Relaxed structures: Ge7Si

In Ge7Si, every Si atom was replaced by C or Sn. Each began in the structure of Ge7Si, and the atoms and the lattice relaxed within its symmetry.

Ge7C (P3m1), relaxed in PBE (GPAW):
{"group": "P3m1", "cell": {"a": 3.891, "c": 12.819}, "sites": [["C", "1a", 0, 0, 0.5885], ["Ge", "1a", 0, 0, 0.0932], ["Ge", "1a", 0, 0, 0.4319], ["Ge", "1a", 0, 0, 0.9002], ["Ge", "1b", "1/3", "2/3", 0.6331], ["Ge", "1b", "1/3", "2/3", 0.8292], ["Ge", "1c", "2/3", "1/3", 0.1652], ["Ge", "1c", "2/3", "1/3", 0.3587]]}
